Relaxed structures: CdHgSTe

In CdHgSTe, every Hg atom was replaced by Mg, Sn or Pb. Each began in the structure of CdHgSTe, and the atoms and the lattice relaxed within its symmetry.

CdHgSTe (Pmm2), relaxed in MS0 (VASP):
{"group": "Pmm2", "cell": {"a": 4.405, "b": 4.424, "c": 6.172}, "sites": [["Cd", "1a", 0, 0, 0.0282], ["Hg", "1d", 0.5, 0.5, 0.48], ["S", "1b", 0, 0.5, 0.2452], ["Te", "1c", 0.5, 0, 0.7466]]}

CdHgSTe (Pmm2), relaxed in TPSS (VASP):
{"group": "Pmm2", "cell": {"a": 4.464, "b": 4.47, "c": 6.269}, "sites": [["Cd", "1a", 0, 0, 0.9707], ["Hg", "1d", 0.5, 0.5, 0.5251], ["S", "1c", 0.5, 0, 0.7553], ["Te", "1b", 0, 0.5, 0.2489]]}

CdHgSTe (Pmm2), relaxed in r2SCAN0 (our DFT code):
{"group": "Pmm2", "cell": {"a": 4.391, "b": 4.406, "c": 6.159}, "sites": [["Cd", "1a", 0, 0, 0.0306], ["Hg", "1d", 0.5, 0.5, 0.4743], ["S", "1b", 0, 0.5, 0.246], ["Te", "1c", 0.5, 0, 0.749]]}

CdHgSTe (Pmm2), relaxed in HSE06 (our DFT code):
{"group": "Pmm2", "cell": {"a": 4.414, "b": 4.424, "c": 6.207}, "sites": [["Cd", "1a", 0, 0, 0.0301], ["Hg", "1d", 0.5, 0.5, 0.4743], ["S", "1b", 0, 0.5, 0.2462], ["Te", "1c", 0.5, 0, 0.7494]]}

CdMgSTe (Pmm2), relaxed in MS0 (VASP):
{"group": "Pmm2", "cell": {"a": 4.334, "b": 4.381, "c": 6.078}, "sites": [["Cd", "1a", 0, 0, 0.0287], ["Mg", "1d", 0.5, 0.5, 0.4643], ["S", "1b", 0, 0.5, 0.2633], ["Te", "1c", 0.5, 0, 0.7438]]}

CdMgSTe (Pmm2), relaxed in TPSS (VASP):
{"group": "Pmm2", "cell": {"a": 4.375, "b": 4.411, "c": 6.098}, "sites": [["Cd", "1a", 0, 0, 0.0305], ["Mg", "1d", 0.5, 0.5, 0.4635], ["S", "1b", 0, 0.5, 0.2638], ["Te", "1c", 0.5, 0, 0.7422]]}

CdSnSTe (Pmm2), relaxed in PBEsol (our DFT code):
{"group": "Pmm2", "cell": {"a": 4.287, "b": 5.53, "c": 4.561}, "sites": [["Cd", "1a", 0, 0, 0.9705], ["S", "1c", 0.5, 0, 0.6664], ["Sn", "1d", 0.5, 0.5, 0.6615], ["Te", "1b", 0, 0.5, 0.2016]]}

CdSnSTe (Pmm2), relaxed in MS0 (VASP):
{"group": "Pmm2", "cell": {"a": 4.316, "b": 5.577, "c": 4.619}, "sites": [["Cd", "1a", 0, 0, 0.9749], ["S", "1c", 0.5, 0, 0.6714], ["Sn", "1d", 0.5, 0.5, 0.654], ["Te", "1b", 0, 0.5, 0.1997]]}

CdSnSTe (Pmm2), relaxed in TPSS (VASP):
{"group": "Pmm2", "cell": {"a": 4.37, "b": 5.615, "c": 4.637}, "sites": [["Cd", "1a", 0, 0, 0.9663], ["S", "1c", 0.5, 0, 0.6674], ["Sn", "1d", 0.5, 0.5, 0.6614], ["Te", "1b", 0, 0.5, 0.2049]]}

CdSnSTe (Pmm2), relaxed in HSE06 (our DFT code):
{"group": "Pmm2", "cell": {"a": 4.327, "b": 5.581, "c": 4.716}, "sites": [["Cd", "1a", 0, 0, 0.9676], ["S", "1c", 0.5, 0, 0.6799], ["Sn", "1d", 0.5, 0.5, 0.6467], ["Te", "1b", 0, 0.5, 0.2059]]}

CdPbSTe (Pmm2), relaxed in r2SCAN (our DFT code):
{"group": "Pmm2", "cell": {"a": 4.418, "b": 5.728, "c": 4.786}, "sites": [["Cd", "1a", 0, 0, 0.9712], ["Pb", "1d", 0.5, 0.5, 0.6416], ["S", "1c", 0.5, 0, 0.7037], ["Te", "1b", 0, 0.5, 0.1834]]}

CdPbSTe (Pmm2), relaxed in PBEsol (our DFT code):
{"group": "Pmm2", "cell": {"a": 4.366, "b": 5.672, "c": 4.671}, "sites": [["Cd", "1a", 0, 0, 0.9688], ["Pb", "1d", 0.5, 0.5, 0.6552], ["S", "1c", 0.5, 0, 0.6922], ["Te", "1b", 0, 0.5, 0.1838]]}

CdPbSTe (Pmm2), relaxed in MS0 (VASP):
{"group": "Pmm2", "cell": {"a": 4.404, "b": 5.724, "c": 4.728}, "sites": [["Cd", "1a", 0, 0, 0.9728], ["Pb", "1d", 0.5, 0.5, 0.6451], ["S", "1c", 0.5, 0, 0.6995], ["Te", "1b", 0, 0.5, 0.1826]]}

CdPbSTe (Pmm2), relaxed in TPSS (VASP):
{"group": "Pmm2", "cell": {"a": 4.449, "b": 5.765, "c": 4.76}, "sites": [["Cd", "1a", 0, 0, 0.968], ["Pb", "1d", 0.5, 0.5, 0.652], ["S", "1c", 0.5, 0, 0.6971], ["Te", "1b", 0, 0.5, 0.1829]]}

CdPbSTe (Pmm2), relaxed in r2SCAN0 (our DFT code):
{"group": "Pmm2", "cell": {"a": 4.392, "b": 5.702, "c": 4.804}, "sites": [["Cd", "1a", 0, 0, 0.9703], ["Pb", "1d", 0.5, 0.5, 0.6369], ["S", "1c", 0.5, 0, 0.7066], ["Te", "1b", 0, 0.5, 0.1863]]}

CdPbSTe (Pmm2), relaxed in HSE06 (our DFT code):
{"group": "Pmm2", "cell": {"a": 4.409, "b": 5.716, "c": 4.825}, "sites": [["Cd", "1a", 0, 0, 0.9698], ["Pb", "1d", 0.5, 0.5, 0.6379], ["S", "1c", 0.5, 0, 0.7076], ["Te", "1b", 0, 0.5, 0.1847]]}

CdSnSTe (Pmm2), held on the lattice of CdHgSTe, relaxed in r2SCAN (our DFT code):
{"group": "Pmm2", "cell": {"a": 4.425, "b": 4.428, "c": 6.186}, "sites": [["Cd", "1a", 0, 0, 0.0381], ["S", "1b", 0, 0.5, 0.2241], ["Sn", "1d", 0.5, 0.5, 0.4577], ["Te", "1c", 0.5, 0, 0.78]]}

CdSnSTe (Pmm2), held on the lattice of CdHgSTe, relaxed in PBEsol (our DFT code):
{"group": "Pmm2", "cell": {"a": 4.375, "b": 4.378, "c": 6.148}, "sites": [["Cd", "1a", 0, 0, 0.0391], ["S", "1b", 0, 0.5, 0.2241], ["Sn", "1d", 0.5, 0.5, 0.457], ["Te", "1c", 0.5, 0, 0.7798]]}

CdSnSTe (Pmm2), held on the lattice of CdHgSTe, relaxed in MS0 (VASP):
{"group": "Pmm2", "cell": {"a": 4.407, "b": 4.424, "c": 6.17}, "sites": [["Cd", "1a", 0, 0, 0.0344], ["S", "1b", 0, 0.5, 0.2248], ["Sn", "1d", 0.5, 0.5, 0.4608], ["Te", "1c", 0.5, 0, 0.7801]]}

CdSnSTe (Pmm2), held on the lattice of CdHgSTe, relaxed in TPSS (VASP):
{"group": "Pmm2", "cell": {"a": 4.464, "b": 4.471, "c": 6.268}, "sites": [["Cd", "1a", 0, 0, 0.964], ["S", "1c", 0.5, 0, 0.7752], ["Sn", "1d", 0.5, 0.5, 0.5414], ["Te", "1b", 0, 0.5, 0.2194]]}

CdSnSTe (Pmm2), held on the lattice of CdHgSTe, relaxed in HSE06 (our DFT code):
{"group": "Pmm2", "cell": {"a": 4.415, "b": 4.425, "c": 6.205}, "sites": [["Cd", "1a", 0, 0, 0.0369], ["S", "1b", 0, 0.5, 0.2239], ["Sn", "1d", 0.5, 0.5, 0.4594], ["Te", "1c", 0.5, 0, 0.7798]]}
